Relaxed structures: Co2Ni

Films of Co2Ni with (100) faces were cut to different thicknesses. Each has the bulk's composition, and bare surfaces. Indices refer to the conventional cell of the ordered crystal (I4/mmm). On the cubic axes of the simpler crystal in which Co and Ni aren't told apart, (100) is of the type {110}. The in-plane lattice was held at the bulk's, and all atoms relaxed.

Co2Ni (I4/mmm), spin-polarized, relaxed in r2SCAN (VASP):
{"group": "I4/mmm", "cell": {"a": 2.472, "c": 10.501}, "sites": [["Co", "4e", 0, 0, 0.3321], ["Ni", "2a", 0, 0, 0]]}

The (100) surface of Co2Ni (I4/mmm), 3.7 Å film, spin-polarized, relaxed in r2SCAN (VASP):
9
Lattice="10.5021 0 0 0 2.472 0 0 0 15.4395" pbc="T T F"
Ni 5.251 1.236 6.542
Co 1.807 1.236 6.612
Co 8.695 1.236 6.612
Ni 0 0 7.72
Co 3.549 0 7.72
Co 6.953 0 7.72
Co 1.807 1.236 8.828
Co 8.695 1.236 8.828
Ni 5.251 1.236 8.898

The (100) surface of Co2Ni (I4/mmm), 3.7 Å film, spin-polarized, relaxed in PBEsol (GPAW):
9
Lattice="10.4787 0 0 0 2.447 0 0 0 15.4395" pbc="T T F"
Co 1.799 1.224 6.599
Ni 5.239 1.224 6.552
Co 8.679 1.224 6.599
Ni 0 0 7.72
Co 3.523 0 7.72
Co 6.955 0 7.72
Co 1.799 1.224 8.84
Co 8.679 1.224 8.84
Ni 5.239 1.224 8.888

The (100) surface of Co2Ni (I4/mmm), 4.9 Å film, spin-polarized, relaxed in r2SCAN (VASP):
12
Lattice="10.5021 0 0 0 2.472 0 0 0 16.6593" pbc="T T F"
Co 1.937 1.236 6.617
Ni 5.251 1.236 6.558
Co 8.565 1.236 6.617
Ni 0 0 7.423
Co 3.62 0 7.753
Co 6.882 0 7.753
Co 1.631 1.236 8.906
Co 8.871 1.236 8.906
Ni 5.251 1.236 9.236
Co 3.314 0 10.042
Co 7.188 0 10.042
Ni 0 0 10.101

The (100) surface of Co2Ni (I4/mmm), 4.9 Å film, spin-polarized, relaxed in PBEsol (GPAW):
12
Lattice="10.4787 0 0 0 2.447 0 0 0 16.6593" pbc="T T F"
Co 1.889 1.224 6.609
Ni 5.239 1.224 6.595
Co 8.59 1.224 6.609
Ni 0 0 7.471
Co 3.57 0 7.74
Co 6.909 0 7.74
Co 1.67 1.224 8.92
Co 8.809 1.224 8.92
Ni 5.239 1.224 9.188
Ni 0 0 10.065
Co 3.35 0 10.051
Co 7.128 0 10.051

The (100) surface of Co2Ni (I4/mmm), 6.1 Å film, spin-polarized, relaxed in r2SCAN (VASP):
15
Lattice="10.5021 0 0 0 2.472 0 0 0 17.879" pbc="T T F"
Co 1.799 1.236 6.614
Ni 5.251 1.236 6.556
Co 8.703 1.236 6.614
Ni 0 0 7.635
Co 3.526 0 7.684
Co 6.976 0 7.684
Co 1.748 1.236 8.94
Ni 5.251 1.236 8.94
Co 8.754 1.236 8.94
Ni 0 0 10.244
Co 3.526 0 10.195
Co 6.976 0 10.195
Co 1.799 1.236 11.265
Ni 5.251 1.236 11.323
Co 8.703 1.236 11.265

The (100) surface of Co2Ni (I4/mmm), 6.1 Å film, spin-polarized, relaxed in PBEsol (GPAW):
15
Lattice="10.4787 0 0 0 2.447 0 0 0 17.879" pbc="T T F"
Co 1.781 1.224 6.603
Ni 5.239 1.224 6.579
Co 8.698 1.224 6.603
Ni 0 0 7.639
Co 3.495 0 7.687
Co 6.984 0 7.687
Co 1.753 1.224 8.94
Ni 5.239 1.224 8.94
Co 8.726 1.224 8.94
Ni 0 0 10.24
Co 3.495 0 10.192
Co 6.984 0 10.192
Co 1.781 1.224 11.276
Ni 5.239 1.224 11.3
Co 8.698 1.224 11.276
